Orthorhombic Sr3VSbBi2 from first principles

The starting structure is that of Sr3AlSb3 (Cmce), with Al replaced by V, and the Sb on one of its sites replaced by Bi.

Method
VASP relaxed the atoms and the lattice in PBE, with PBE PAW potentials (V_pv, Sr_sv, Sb, Bi), a 520 eV cutoff, Gaussian smearing of 0.1 eV and 4×4×2 k-points along the computed cell's own vectors. The spins are collinear and spin–orbit coupling is left out, so no moment has an orbital part. An atom's moment is the part within a sphere round it, so the atoms' moments needn't add up to the cell's. In a test, such moments on V to Ni lay typically 0.2 to 0.4 μB from measured ordered moments. In a test, a search of spin orders like the one below ended with antiparallel spins for three in four known antiferromagnets, and with parallel ones for seven in eight ferromagnets.

Computing times, on virtual CPUs of a shared Intel Xeon server
Method | k-points | Work | Runs | Total CPU time
PBE (VASP) | 4×4×2 | 1 cell of 28 atoms, relaxed | 5 | 13 h
A total includes any relaxation, mostly from another method's geometry, and further runs for band edges, spin states, other properties or references, whose cells and meshes can differ.

The PBE formation energy is against the pure elements, each relaxed by the same method, and has no fitted corrections. In a test on known compounds, such values lay typically 0.05 eV per atom from measured enthalpies, and over 0.18 in one case of ten. It doesn't show whether the crystal is stable against other compounds.

Structure
The crystal is orthorhombic (Cmce). Its 28-atom cell in POSCAR format:
Sr3VSbBi2
1.0
10.3613 -3.5305 0
10.3613 3.5305 0
0 0 13.8374
V Sr Sb Bi
4 12 4 8
Direct
0.923 0.923 0
0.577 0.577 0.5
0.077 0.077 0
0.423 0.423 0.5
0.8136 0.1864 0.3454
0.3136 0.6864 0.1546
0.6864 0.3136 0.8454
0.1864 0.8136 0.6546
0.1269 0.5257 0.8682
0.9743 0.3731 0.6318
0.3731 0.9743 0.3682
0.5257 0.1269 0.1318
0.8731 0.4743 0.1318
0.0257 0.6269 0.3682
0.6269 0.0257 0.6318
0.4743 0.8731 0.8682
0.2732 0.7268 0.3973
0.7732 0.2268 0.1027
0.2268 0.7732 0.8973
0.7268 0.2732 0.6027
0.6371 0.0427 0.8816
0.4573 0.8629 0.6184
0.8629 0.4573 0.3816
0.0427 0.6371 0.1184
0.3629 0.9573 0.1184
0.5427 0.1371 0.3816
0.1371 0.5427 0.6184
0.9573 0.3629 0.8816

Spin moments in μB, in the same order of atoms:
PBE: 2.01 2.01 2.01 2.01 0.01 0.01 0.01 0.01 0.01 0.01 0.01 0.01 0.01 0.01 0.01 0.01 −0.08 −0.08 −0.08 −0.08 −0.12 −0.12 −0.12 −0.12 −0.12 −0.12 −0.12 −0.12

Results
Property | Method and value
Net spin moment of the 28-atom cell | PBE gives 8.00 μB
Formation energy | PBE gives −0.613 eV/atom
Volume | PBE gives 36.16 Å³ per atom

In PBE the state given has parallel spins, and no gap or one of under 0.1 eV. Its spins started with sizes of 2.5 μB on V. The crystal was first relaxed from a start with parallel spins, and two other patterns of signs were then tried at that geometry. The first state is the one given. The nearest other had antiparallel spins that cancel, and lay 12 meV per atom of V above it. An order that wasn't tried may lie lower. The relaxation kept the symmetry of the atoms and their starting spins. Any distortions of under 0.02 Å were then averaged out.